Crystal record: Ge2Hg2STe3 (P4/mmm)

Ge2Hg2STe3 was modelled from Pb2Sn2STe3 (P4/mmm; itself made from Pb4SSe3 by substitution) by replacing Pb by Ge, then replacing Sn by Hg.

r2SCAN: meta-GGA DFT (VASP), gave the structure
PBEsol: plane-wave DFT (VASP), relaxed for itself
SevenNet-0: machine-learned potential, relaxed for itself
vdW-DF2: plane-wave DFT (VASP), relaxed for itself

Computing times, on virtual CPUs of a shared Intel Xeon server
Method | k-points | One run
r2SCAN (VASP) | 9×9×3 | not given
r2SCAN (GPAW) | 9×9×3 | 2.4 min on 6 CPUs
PBEsol (VASP) | 9×9×3 | not given
vdW-DF2 (VASP) | 9×9×3 | not given
SCAN (GPAW) | 9×9×3 | 4.6 min on 2 CPUs
HSE06 (VASP) | 5×5×2 | not given
SevenNet-0 | n/a | under 1 s on 1 CPU
One run is the wall time to compute the 8-atom cell from scratch, at fixed geometry with those k-points, plus any analysis of its bands, orbitals and charges, which differs between methods.

A machine-learned potential finds that this structure, once disturbed, distorts and gains at least 44 meV per atom. The formation energy's elemental references include the S8 molecule. vdW-DF2 is the second nonlocal van der Waals functional, made for molecules. The density of states is a broadened average over interpolated bands, and can be 20% or more from the value at the Fermi level itself.

The crystal is tetragonal (P4/mmm). Its primitive cell in POSCAR format:
Ge2Hg2STe3
1.0
4.2231 0 0
0 4.2231 0
0 0 11.9083
S Hg Te Ge
1 2 3 2
Direct
0 0 0.5
0.5 0.5 0
0.5 0.5 0.5
0.5 0.5 0.2674
0 0 0
0.5 0.5 0.7326
0 0 0.2916
0 0 0.7084

Property | r2SCAN | PBEsol | SevenNet-0 | vdW-DF2
Formation energy (eV/atom) | −0.028 | −0.065 | −0.075 | −0.009
Volume per atom (Å³) | 26.55 | 25.23 | 27.25 | 31.58
Density of states at E_F (states/eV per atom) | 0.25 | 0.31 | n/a | 0.45

It has no band gap in r2SCAN.

At 0 K, SevenNet-0 finds it unstable, with imaginary vibration at the zone centre (down to 91i cm⁻¹).